ScAg5 (P-62m)

The starting structure is a calculated one from the Alexandria database (agm003195354).

Method
Structure relaxed by r2SCAN in a DFT program. Relaxed separately: the hybrid HSE06.

Computing times, on virtual CPUs of a shared AMD EPYC server
Method | k-points | One run
r2SCAN | 9×9×9 | 64 s on 1 CPU
r2SCAN+SOC | 9×9×9 | 2.2 min on 1 CPU
HSE06 | 7×7×7 | 49 s on 6 CPUs
One run is the wall time to compute the 6-atom cell from scratch, at fixed geometry with those k-points, plus any analysis of its bands, orbitals and charges, which differs between methods.

The plasma energy is the unscreened one, from the bands' slopes on the Fermi surface, which was sampled on a fine grid of its own, and not on the k-mesh. It is not the plasmon's energy, which is shifted by transitions between bands. Among metals that have been measured, Drude fits to optical data mostly come within 10% of such values for simple and noble metals. They are up to about 40% lower for transition metals and their compounds, and lower still for strongly correlated ones. The mean over directions is a root mean square. The resistivity is only the part that phonons cause in a perfect, ordered crystal, by the Boltzmann equation with harmonic phonons and no thermal expansion. In tests, half of 74 compounds measured 1.1 to 2 times r2SCAN's value, or 1.2 to 2.1 times PBEsol's, in part from their defects. A quarter measured more, carbides often several times as much, and a few about a third less than was computed. The mean over directions is the inverse of the mean conductivity, and is near a polycrystal's value. HSE06 tends to make a metal's bands too wide and its moments too large, so a GGA is often nearer to measurement.

Structure
{"space_group": "P-62m (No. 189)", "abc_angstrom": [5.054, 5.054, 4.842], "angles": [90, 90, 120], "sites": [["Sc", "1a", 0, 0, 0], ["Ag", "2c", 0.3333, 0.6667, 0], ["Ag", "3g", 0, 0.6637, 0.5]]}

Properties
Property | r2SCAN | HSE06
Formation energy (eV/atom) | −0.108 | −0.106
Volume per atom (Å³) | 17.85 | 18.24
Resistivity from phonons at 300 K (mean over directions), in μΩ cm | 16.2 | n/a
Drude plasma energy (mean over directions), in eV | 5.11 | n/a

It has no band gap in r2SCAN. It has none in HSE06 either.

Stability
At 0 K, r2SCAN finds no imaginary vibration in a supercell of 72 atoms.